Relaxed structures: Cu3SbSe4

In Cu3SbSe4, one Se atom in 16 (site 1 of 3) was replaced by P, Te or Bi. All runs used one cell of 32 atoms, in which the atoms and the lattice relaxed.

Cu3SbSe4 (Pmn21), relaxed in r2SCAN:
{"group": "Pmn2_1", "cell": {"a": 7.968, "b": 6.886, "c": 6.595}, "sites": [["Cu", "2a", 0, 0.8345, 0.0009], ["Cu", "4b", 0.2494, 0.3306, 0.9991], ["Sb", "2a", 0, 0.1659, 0.5015], ["Se", "2a", 0, 0.1683, 0.1063], ["Se", "2a", 0, 0.8137, 0.6365], ["Se", "4b", 0.2352, 0.6552, 0.1353]]}

Cu3SbSe4 (Pmn21), relaxed in PBEsol:
{"group": "Pmn2_1", "cell": {"a": 7.915, "b": 6.815, "c": 6.552}, "sites": [["Cu", "2a", 0, 0.834, 0.9986], ["Cu", "4b", 0.2496, 0.3307, 0.9999], ["Sb", "2a", 0, 0.1685, 0.5016], ["Se", "2a", 0, 0.1667, 0.0983], ["Se", "2a", 0, 0.8083, 0.6377], ["Se", "4b", 0.229, 0.6528, 0.1389]]}

P substituting for Se (site 1 of 3) in Cu3SbSe4 (Pmn21), 1 in 16, relaxed in r2SCAN:
32
Lattice="0 6.8627 6.5907 0 -6.8451 6.5726 7.9237 -0.0088 -6.5816" pbc="T T T"
Se 6.066 -2.358 -0.89
Se 3.98 1.283 -0.896
Cu 5.945 -4.59 -0.016
Sb 3.963 -1.138 0
Cu 5.978 2.282 0.022
Se 5.817 -4.47 2.379
Se 0 -1.243 2.395
Se 2.106 2.384 2.388
Se 5.871 2.362 2.421
Se 3.968 -1.145 2.602
Se 3.956 5.709 2.611
Cu 6.046 -2.193 3.233
Cu 1.878 4.661 3.242
Cu 3.952 -5.704 3.28
Cu 1.979 -2.259 3.301
Sb 0 1.177 3.297
Cu 3.972 1.15 3.289
Cu 5.945 4.595 3.31
Se 1.857 -2.349 5.692
Se 6.056 -2.349 5.658
Se 3.944 1.291 5.686
Se 1.868 4.505 5.667
Se 0 -5.694 5.824
Se 0 1.103 5.91
Cu 1.979 -4.581 6.566
Sb 3.961 -1.129 6.581
Cu 1.946 2.291 6.604
Cu 0 5.727 6.587
Cu 0 -1.149 6.745
P 0 -1.339 8.963
Se 2.053 2.371 9.003
Sb 0 0.973 9.812

P substituting for Se (site 1 of 3) in Cu3SbSe4 (Pmn21), 1 in 16, relaxed in PBEsol:
32
Lattice="0 6.7973 6.5589 0 -6.7653 6.5256 7.8748 -0.016 -6.5422" pbc="T T T"
Se 6.083 -2.347 -0.907
Se 3.962 1.309 -0.898
Cu 5.907 -4.547 -0.038
Sb 3.934 -1.145 -0.008
Cu 5.938 2.255 0.033
Se 5.753 -4.402 2.322
Se 2.122 2.38 2.339
Se 0 -1.249 2.363
Se 5.8 2.358 2.402
Se 3.942 -1.111 2.634
Se 3.933 5.67 2.651
Cu 5.987 -2.178 3.211
Cu 1.888 4.603 3.228
Cu 3.939 -5.621 3.265
Cu 1.963 -2.22 3.276
Sb 0 1.182 3.302
Cu 3.936 1.16 3.281
Cu 5.912 4.562 3.293
Se 1.791 -2.331 5.635
Se 6.077 -2.341 5.593
Se 3.912 1.325 5.644
Se 1.798 4.441 5.61
Se 0 -5.639 5.806
Se 0 1.083 5.965
Cu 1.968 -4.531 6.504
Sb 3.941 -1.129 6.535
Cu 1.937 2.271 6.575
Cu 0 5.672 6.562
Cu 0 -1.149 6.705
P 0 -1.362 8.907
Se 2.075 2.374 8.944
Sb 0 0.977 9.745

Te substituting for Se (site 1 of 3) in Cu3SbSe4 (Pmn21), 1 in 16, relaxed in r2SCAN:
32
Lattice="0 6.9248 6.6307 0 -6.9158 6.6214 8.0005 -0.0045 -6.6261" pbc="T T T"
Se 6.107 -2.415 -0.947
Se 3.994 1.273 -0.886
Cu 6.004 -4.627 0.007
Sb 4.018 -1.162 0.003
Cu 6.007 2.274 0
Se 5.833 -4.552 2.409
Se 0 -1.248 2.407
Se 2.168 2.368 2.413
Se 5.874 2.418 2.406
Se 3.975 -1.127 2.62
Se 4.025 5.794 2.624
Cu 3.961 -5.759 3.334
Cu 1.997 -2.269 3.284
Sb 0 1.193 3.291
Cu 4.04 1.161 3.338
Cu 6.003 4.651 3.289
Cu 5.873 -2.347 3.37
Cu 2.127 4.573 3.375
Se 1.894 -2.41 5.679
Se 4.006 1.278 5.74
Se 6.104 -2.385 5.758
Se 1.896 4.535 5.762
Se 0 1.159 5.904
Se 0 -5.749 5.952
Cu 0 -1.162 6.479
Cu 1.996 -4.622 6.634
Sb 3.982 -1.157 6.629
Cu 1.994 2.279 6.626
Cu 0 5.776 6.627
Te 0 -1.333 9.02
Se 2.127 2.422 9.032
Sb 0 1.26 9.972

Te substituting for Se (site 1 of 3) in Cu3SbSe4 (Pmn21), 1 in 16, relaxed in PBEsol:
32
Lattice="0 6.8478 6.5882 0 -6.8397 6.5798 7.9509 -0.004 -6.584" pbc="T T T"
Se 6.119 -2.409 -0.966
Se 3.969 1.294 -0.888
Cu 5.964 -4.579 0.004
Sb 3.995 -1.17 0.004
Cu 5.968 2.246 -0.009
Se 5.743 -4.478 2.369
Se 0 -1.272 2.386
Se 2.208 2.366 2.373
Se 5.781 2.4 2.359
Se 3.948 -1.103 2.657
Se 4.003 5.741 2.661
Cu 3.941 -5.692 3.328
Cu 1.983 -2.252 3.256
Cu 5.839 -2.317 3.347
Sb 0 1.204 3.262
Cu 4.01 1.152 3.333
Cu 5.968 4.592 3.261
Cu 2.112 4.527 3.352
Se 1.832 -2.405 5.618
Se 6.114 -2.376 5.698
Se 3.982 1.298 5.696
Se 1.837 4.468 5.702
Se 0 1.135 5.911
Se 0 -5.703 5.976
Cu 0 -1.155 6.448
Cu 1.987 -4.575 6.588
Sb 3.956 -1.166 6.588
Cu 1.982 2.25 6.575
Cu 0 5.7 6.601
Se 2.17 2.404 8.943
Te 0 -1.331 8.959
Sb 0 1.288 9.919

Bi substituting for Se (site 1 of 3) in Cu3SbSe4 (Pmn21), 1 in 16, relaxed in r2SCAN:
32
Lattice="0 7.0114 6.8688 0 -6.7618 6.6073 7.9135 -0.1248 -6.7381" pbc="T T T"
Se 6.041 -2.356 -1.044
Se 4.054 1.278 -0.885
Cu 5.91 -4.624 -0.257
Sb 3.917 -1.171 -0.022
Cu 5.921 2.339 0.222
Se 5.898 -4.567 2.171
Se 0 -1.115 2.245
Se 2.016 2.319 2.302
Se 2.166 -4.281 2.502
Se 5.747 2.606 2.632
Se 4.039 -0.949 2.658
Se 3.875 5.937 2.789
Cu 4.023 -5.561 3.324
Cu 1.992 -2.025 3.297
Cu 5.608 -2.553 3.393
Cu 5.921 4.861 3.428
Sb 0 1.124 3.536
Cu 3.891 1.325 3.455
Cu 2.305 4.334 3.523
Se 0 -5.55 5.712
Se 6.148 -2.356 5.681
Se 1.872 -2.231 5.694
Se 1.765 4.53 5.812
Se 3.86 1.403 5.853
Cu 2.004 -4.499 6.481
Cu 0 -1.103 6.564
Sb 3.997 -1.046 6.716
Cu 0 5.953 6.685
Se 0 1.159 6.999
Cu 1.993 2.464 6.96
Bi 0 -1.539 9.168
Sb 0 1.372 9.92

Bi substituting for Se (site 1 of 3) in Cu3SbSe4 (Pmn21), 1 in 16, relaxed in PBEsol:
32
Lattice="0 6.9406 6.8114 0 -6.6762 6.5344 7.853 -0.1322 -6.6729" pbc="T T T"
Se 5.998 -2.344 -1.043
Se 4.033 1.282 -0.873
Cu 5.853 -4.581 -0.259
Sb 3.85 -1.183 -0.023
Cu 5.878 2.311 0.216
Se 5.858 -4.514 2.133
Se 0 -1.123 2.233
Se 1.995 2.294 2.272
Se 2.159 -4.209 2.449
Se 4.013 -0.898 2.647
Se 5.694 2.599 2.588
Se 3.84 5.91 2.786
Cu 3.995 -5.448 3.294
Cu 1.992 -1.984 3.264
Cu 5.523 -2.534 3.354
Cu 3.858 1.36 3.433
Cu 5.861 4.825 3.402
Cu 2.33 4.275 3.493
Sb 0 1.103 3.565
Se 6.177 -2.341 5.592
Se 1.854 -2.212 5.629
Se 0 -5.465 5.672
Se 1.676 4.467 5.731
Se 3.82 1.414 5.8
Cu 2 -4.448 6.414
Cu 0 -1.093 6.476
Sb 4.003 -1.051 6.65
Cu 0 5.921 6.659
Se 0 1.146 6.935
Cu 1.975 2.444 6.889
Bi 0 -1.576 9.07
Sb 0 1.347 9.822
